Monoclinic Bi2S3O10 from first principles

Bi2S3O10 was built from Bi2Se3O10 (C2/c) by replacing Se by S.

How was it computed?
r2SCAN: meta-GGA DFT (VASP), gave the structure
HSE06: hybrid DFT (VASP), at the r2SCAN geometry
PBEsol: plane-wave DFT (VASP), relaxed for itself

Computing times, on virtual CPUs of a shared Intel Xeon server
Method | k-points | One run
r2SCAN (VASP) | 3×3×3 | 5 min on 8 CPUs
PBEsol (VASP) | 3×3×3 | 4.6 min on 4 CPUs
HSE06 (VASP) | 2×2×2 | 15 min on 16 CPUs
One run is the wall time to compute the 30-atom cell from scratch, at fixed geometry with those k-points, plus any analysis of its bands, orbitals and charges, which differs between methods. Semilocal runs correct the energies, forces and stresses of HSE06 (VASP) for a coarse k-mesh, and a single run's time leaves them out.

Spin-orbit coupling is left out of the properties listed below, though the crystal holds Bi. The formation energy's elemental references include the S8 molecule. The HSE06 k-mesh is coarse, which can put its gap about 0.05 eV off.

Where are the atoms?
Monoclinic, C2/c (No. 15), with a = 15.826 Å, b = 7.296 Å, c = 7.921 Å, β = 114.5°
O 8f (0.4803, 0.277, 0.083), 8f (0.0838, 0.003, 0.293), 8f (0.1280, 0.371, 0.279), 8f (0.3135, 0.228, 0.396), 8f (0.2077, 0.415, 0.028)
S 4e (0, 0.112, 3/4), 8f (0.3680, 0.076, 0.532)
Bi 8f (0.1754, 0.149, 0.146)

Bi has 5 O at 2.23 to 2.45 Å.

What is known of its stability?
At 0 K, the machine-learned potential MACE-MPA-0 finds no imaginary vibration at the zone centre.

What does the calculation predict?
Property | Method and value
Band gap (eV) | r2SCAN gives 4.05, HSE06 gives 4.96, PBEsol gives 3.52
Formation energy (eV/atom) | r2SCAN gives −1.402, PBEsol gives −1.391
Volume per atom (Å³) | r2SCAN gives 13.87, PBEsol gives 13.68
Harmonic-mean electron mass (m_e) | r2SCAN gives 1.265, PBEsol gives 1.321

In r2SCAN the gap is indirect; the valence edge is mainly O p. The machine-learned potential MACE-MPA-0 disagrees on the volume per atom, giving 14.89 Å³.